Relaxed structures: KYO2

In KYO2, every K atom was replaced by Na, Ag or Au. Each began in the structure of KYO2, and the atoms and the lattice relaxed within its symmetry.

NaYO2 (P63/mmc), relaxed in r2SCAN:
{"group": "P6_3/mmc", "cell": {"a": 3.391, "c": 11.256}, "sites": [["Na", "2c", "1/3", "2/3", 0.25], ["O", "4f", "1/3", "2/3", 0.6044], ["Y", "2a", 0, 0, 0]]}

NaYO2 (P63/mmc), relaxed in PBEsol:
{"group": "P6_3/mmc", "cell": {"a": 3.376, "c": 11.236}, "sites": [["Na", "2c", "1/3", "2/3", 0.25], ["O", "4f", "1/3", "2/3", 0.6038], ["Y", "2a", 0, 0, 0]]}

AgYO2 (P63/mmc), unstable to distortion according to a learned potential, relaxed in r2SCAN:
{"group": "P6_3/mmc", "cell": {"a": 3.445, "c": 11.04}, "sites": [["Ag", "2c", "1/3", "2/3", 0.25], ["O", "4f", "1/3", "2/3", 0.6003], ["Y", "2a", 0, 0, 0]]}

AgYO2 (P63/mmc), unstable to distortion according to a learned potential, relaxed in PBEsol:
{"group": "P6_3/mmc", "cell": {"a": 3.434, "c": 10.785}, "sites": [["Ag", "2c", "1/3", "2/3", 0.25], ["O", "4f", "1/3", "2/3", 0.6012], ["Y", "2a", 0, 0, 0]]}

AuYO2 (P63/mmc), unstable to distortion according to a learned potential, relaxed in r2SCAN:
{"group": "P6_3/mmc", "cell": {"a": 3.492, "c": 10.877}, "sites": [["Au", "2c", "1/3", "2/3", 0.25], ["O", "4f", "1/3", "2/3", 0.5972], ["Y", "2a", 0, 0, 0]]}

AuYO2 (P63/mmc), unstable to distortion according to a learned potential, relaxed in PBEsol:
{"group": "P6_3/mmc", "cell": {"a": 3.488, "c": 10.535}, "sites": [["Au", "2c", "1/3", "2/3", 0.25], ["O", "4f", "1/3", "2/3", 0.5986], ["Y", "2a", 0, 0, 0]]}

AgYO2 (P63/mmc), held on the lattice of KYO2, relaxed in r2SCAN:
{"group": "P6_3/mmc", "cell": {"a": 3.451, "c": 12.424}, "sites": [["Ag", "2c", "1/3", "2/3", 0.25], ["O", "4f", "1/3", "2/3", 0.5932], ["Y", "2a", 0, 0, 0]]}

AgYO2 (P63/mmc), held on the lattice of KYO2, relaxed in PBEsol:
{"group": "P6_3/mmc", "cell": {"a": 3.432, "c": 12.328}, "sites": [["Ag", "2c", "1/3", "2/3", 0.25], ["O", "4f", "1/3", "2/3", 0.5931], ["Y", "2a", 0, 0, 0]]}
